Relaxed structures: PbCdSeTe

Biaxial strain was applied to PbCdSeTe in the (0001) plane. Positive strain is tensile. The atoms and the rest of the lattice relaxed, so that the only stress is the imposed one.

PbCdSeTe (R3m), relaxed in PBE (GPAW):
{"group": "R3m", "cell": {"a": 4.353, "c": 21.249}, "sites": [["Cd", "3a", 0, 0, 0.7446], ["Pb", "3a", 0, 0, 0.2549], ["Se", "3a", 0, 0, 0.008], ["Te", "3a", 0, 0, 0.4925]]}

PbCdSeTe (R3m), relaxed in RPBE (Quantum ESPRESSO):
{"group": "R3m", "cell": {"a": 4.417, "c": 21.561}, "sites": [["Cd", "3a", 0, 0, 0.745], ["Pb", "3a", 0, 0, 0.255], ["Se", "3a", 0, 0, 0.0072], ["Te", "3a", 0, 0, 0.4928]]}

PbCdSeTe (R3m), -0.5% biaxial strain in the (0001) plane, relaxed in PBE (GPAW):
{"group": "R3m", "cell": {"a": 4.331, "c": 21.363}, "sites": [["Cd", "3a", 0, 0, 0.2557], ["Pb", "3a", 0, 0, 0.7453], ["Se", "3a", 0, 0, 0.9917], ["Te", "3a", 0, 0, 0.5073]]}

PbCdSeTe (R3m), -0.5% biaxial strain in the (0001) plane, relaxed in RPBE (Quantum ESPRESSO):
{"group": "R3m", "cell": {"a": 4.395, "c": 21.67}, "sites": [["Cd", "3a", 0, 0, 0.2558], ["Pb", "3a", 0, 0, 0.7455], ["Se", "3a", 0, 0, 0.9921], ["Te", "3a", 0, 0, 0.5067]]}

PbCdSeTe (R3m), -1% biaxial strain in the (0001) plane, relaxed in PBE (GPAW):
{"group": "R3m", "cell": {"a": 4.309, "c": 21.478}, "sites": [["Cd", "3a", 0, 0, 0.256], ["Pb", "3a", 0, 0, 0.7455], ["Se", "3a", 0, 0, 0.9914], ["Te", "3a", 0, 0, 0.5071]]}

PbCdSeTe (R3m), -1% biaxial strain in the (0001) plane, relaxed in RPBE (Quantum ESPRESSO):
{"group": "R3m", "cell": {"a": 4.373, "c": 21.784}, "sites": [["Cd", "3a", 0, 0, 0.2563], ["Pb", "3a", 0, 0, 0.7459], ["Se", "3a", 0, 0, 0.9915], ["Te", "3a", 0, 0, 0.5063]]}

PbCdSeTe (R3m), -1.5% biaxial strain in the (0001) plane, relaxed in PBE (GPAW):
{"group": "R3m", "cell": {"a": 4.288, "c": 21.596}, "sites": [["Cd", "3a", 0, 0, 0.2563], ["Pb", "3a", 0, 0, 0.7457], ["Se", "3a", 0, 0, 0.9911], ["Te", "3a", 0, 0, 0.5069]]}

PbCdSeTe (R3m), -1.5% biaxial strain in the (0001) plane, relaxed in RPBE (Quantum ESPRESSO):
{"group": "R3m", "cell": {"a": 4.351, "c": 21.922}, "sites": [["Cd", "3a", 0, 0, 0.2574], ["Pb", "3a", 0, 0, 0.7466], ["Se", "3a", 0, 0, 0.9905], ["Te", "3a", 0, 0, 0.5055]]}

PbCdSeTe (R3m), -1.5% biaxial strain in the (0001) plane, other dimensions held, relaxed in PBE (GPAW):
{"group": "R3m", "cell": {"a": 4.288, "c": 21.249}, "sites": [["Cd", "3a", 0, 0, 0.2559], ["Pb", "3a", 0, 0, 0.7453], ["Se", "3a", 0, 0, 0.9916], ["Te", "3a", 0, 0, 0.5072]]}

PbCdSeTe (R3m), -1.5% biaxial strain in the (0001) plane, other dimensions held, relaxed in RPBE (Quantum ESPRESSO):
{"group": "R3m", "cell": {"a": 4.351, "c": 21.556}, "sites": [["Cd", "3a", 0, 0, 0.2559], ["Pb", "3a", 0, 0, 0.7455], ["Se", "3a", 0, 0, 0.9919], ["Te", "3a", 0, 0, 0.5067]]}
